Relaxed structures: PdPt2Si4

Biaxial strain was applied to PdPt2Si4 in the (0001) plane. Positive strain is tensile. Indices refer to the conventional cell of the ordered crystal (R-3m). The atoms and the rest of the lattice relaxed, so that the only stress is the imposed one.

PdPt2Si4 (R-3m), -0.8% biaxial strain in the (0001) plane, relaxed in r2SCAN (VASP):
{"group": "R-3m", "cell": {"a": 3.825, "c": 26.103}, "sites": [["Pd", "3a", 0, 0, 0], ["Pt", "6c", 0, 0, 0.102], ["Si", "6c", 0, 0, 0.1957], ["Si", "6c", 0, 0, 0.3844]]}

PdPt2Si4 (R-3m), -0.8% biaxial strain in the (0001) plane, relaxed in PBEsol (VASP):
{"group": "R-3m", "cell": {"a": 3.812, "c": 26.014}, "sites": [["Pd", "3a", 0, 0, 0], ["Pt", "6c", 0, 0, 0.1017], ["Si", "6c", 0, 0, 0.1961], ["Si", "6c", 0, 0, 0.3833]]}

PdPt2Si4 (R-3m), -1.6% biaxial strain in the (0001) plane, relaxed in r2SCAN (VASP):
{"group": "R-3m", "cell": {"a": 3.794, "c": 26.244}, "sites": [["Pd", "3a", 0, 0, 0], ["Pt", "6c", 0, 0, 0.1017], ["Si", "6c", 0, 0, 0.1952], ["Si", "6c", 0, 0, 0.3841]]}

PdPt2Si4 (R-3m), -1.6% biaxial strain in the (0001) plane, relaxed in PBEsol (VASP):
{"group": "R-3m", "cell": {"a": 3.781, "c": 26.16}, "sites": [["Pd", "3a", 0, 0, 0], ["Pt", "6c", 0, 0, 0.1014], ["Si", "6c", 0, 0, 0.1955], ["Si", "6c", 0, 0, 0.3831]]}

PdPt2Si4 (R-3m), -2.4% biaxial strain in the (0001) plane, relaxed in r2SCAN (VASP):
{"group": "R-3m", "cell": {"a": 3.763, "c": 26.401}, "sites": [["Pd", "3a", 0, 0, 0], ["Pt", "6c", 0, 0, 0.1014], ["Si", "6c", 0, 0, 0.1945], ["Si", "6c", 0, 0, 0.3839]]}

PdPt2Si4 (R-3m), -2.4% biaxial strain in the (0001) plane, relaxed in PBEsol (VASP):
{"group": "R-3m", "cell": {"a": 3.751, "c": 26.324}, "sites": [["Pd", "3a", 0, 0, 0], ["Pt", "6c", 0, 0, 0.1011], ["Si", "6c", 0, 0, 0.1949], ["Si", "6c", 0, 0, 0.3829]]}

PdPt2Si4 (R-3m), -2.4% biaxial strain in the (0001) plane, other dimensions held, relaxed in r2SCAN (VASP):
{"group": "R-3m", "cell": {"a": 3.763, "c": 25.976}, "sites": [["Pd", "3a", 0, 0, 0], ["Pt", "6c", 0, 0, 0.1016], ["Si", "6c", 0, 0, 0.1951], ["Si", "6c", 0, 0, 0.3837]]}

PdPt2Si4 (R-3m), -2.4% biaxial strain in the (0001) plane, other dimensions held, relaxed in PBEsol (VASP):
{"group": "R-3m", "cell": {"a": 3.751, "c": 25.881}, "sites": [["Pd", "3a", 0, 0, 0], ["Pt", "6c", 0, 0, 0.1012], ["Si", "6c", 0, 0, 0.1954], ["Si", "6c", 0, 0, 0.3828]]}
